Orthorhombic Cd6Sn2S4Te3Se from first principles

Cd6Sn2S4Te3Se was derived from Pb3SnS2Se2 (Pmm2; itself made from PbSe by substitution) by replacing Pb by Cd, then replacing 75% of the Se by Te in an ordered pattern.

Structure relaxed by r2SCAN in the program VASP. Relaxed separately: PBEsol (VASP) and the machine-learned potential PET-OMat-S.

Computing times, on virtual CPUs of a shared Intel Xeon server
Method | k-points | One run
r2SCAN (VASP) | 5×5×5 | not given
r2SCAN (GPAW) | 5×5×5 | 25 min on 8 CPUs
PBEsol (VASP) | 5×5×5 | not given
PET-OMat-S | n/a | under 1 s on 1 CPU
One run is the wall time to compute the 16-atom cell from scratch, at fixed geometry with those k-points, plus any analysis of its bands, orbitals and charges, which differs between methods.

A machine-learned potential finds that this structure, once disturbed, distorts and gains at least 47 meV per atom. The formation energy's elemental references include the S8 molecule. The density of states is a broadened average over interpolated bands, and can be 20% or more from the value at the Fermi level itself.

{"space_group": "Fmm2 (No. 42)", "abc_angstrom": [8.213, 11.587, 16.515], "angles": [90, 90, 90], "sites": [["S", "8b", 0.25, 0.25, 0.0051], ["S", "4a", 0, 0, 0.121], ["S", "4a", 0, 0, 0.6307], ["Te", "8b", 0.25, 0.25, 0.2494], ["Se", "4a", 0, 0, 0.8796], ["Te", "4a", 0, 0, 0.3667], ["Sn", "8d", 0.2426, 0, 0.0054], ["Cd", "8d", 0.2544, 0, 0.2367], ["Cd", "8c", 0, 0.2556, 0.3872], ["Cd", "8c", 0, 0.2523, 0.1173]]}

At 0 K, PET-OMat-S finds it unstable, with imaginary vibration at the zone centre (down to 72i cm⁻¹).

Method | Formation energy (eV/atom) | Volume per atom (Å³) | Density of states within 0.4 eV of E_F (states/eV per atom)
r2SCAN | −0.489 | 24.56 | 0.13
PBEsol | −0.391 | 23.65 | 0.16
PET-OMat-S | −0.379 | 25.24 | n/a

It has no band gap in r2SCAN.